GeCPb6 (Cm)

This crystal was built from GeSi3 (C2/m; itself made from Si by substitution) by replacing 50% of the Ge by C in an ordered pattern, then replacing Si by Pb.

Method
VASP relaxed the cell in r2SCAN, with PBE PAW potentials (C, Ge_d, Pb_d), a 520 eV cutoff, Gaussian smearing of 0.1 eV. A copy was also relaxed with PBEsol (GPAW) and the machine-learned potential PET-OMat-S.

Computing times, on virtual CPUs of a shared Intel Xeon server
Method | k-points | One run
r2SCAN (VASP) | 9×9×5 | not given
r2SCAN (GPAW) | 9×9×5 | 20 min on 8 CPUs
PBEsol (GPAW) | 9×9×5 | 4.8 min on 8 CPUs
LAK (VASP) | 9×9×5 | not given
PET-OMat-S | n/a | under 1 s on 1 CPU
One run is the wall time to compute the 8-atom cell from scratch, at fixed geometry with those k-points, plus any analysis of its bands, orbitals and charges, which differs between methods.

An atom moved by 1.4 Å as the cell relaxed, so its bonds may not be those that it was built with. The cell's proportions changed by 66% as it relaxed. The formation energy's elemental references include diamond-cubic C. The density of states is a broadened average over interpolated bands, and can be 20% or more from the value at the Fermi level itself.

Structure
The crystal is monoclinic (Cm). Its primitive cell in POSCAR format:
GeCPb6
1.0
9.8735 -1.7912 -0.2957
9.8735 1.7912 -0.2957
-1.9602 0 6.6625
Pb C Ge
6 1 1
Direct
0.0714 0.0714 0.9212
0.9556 0.9556 0.1627
0.7971 0.7971 0.1823
0.6292 0.6292 0.3745
0.3398 0.3398 0.5909
0.209 0.209 0.7882
0.5117 0.5117 0.3701
0.4862 0.4862 0.6102

Properties
Property | r2SCAN | PBEsol | PET-OMat-S
Formation energy (eV/atom) | 0.384 | 0.432 | 0.437
Volume per atom (Å³) | 29.20 | 27.44 | 30.83
Bulk modulus (GPa) | n/a | n/a | 31
Density of states at E_F (states/eV per atom) | 0.41 | 0.40 | n/a

It has no band gap in r2SCAN, and the states at the Fermi level are mainly Pb p.

Stability
At 0 K, PET-OMat-S finds no imaginary vibration in a supercell of 16 atoms. In r2SCAN it is unstable against its elements.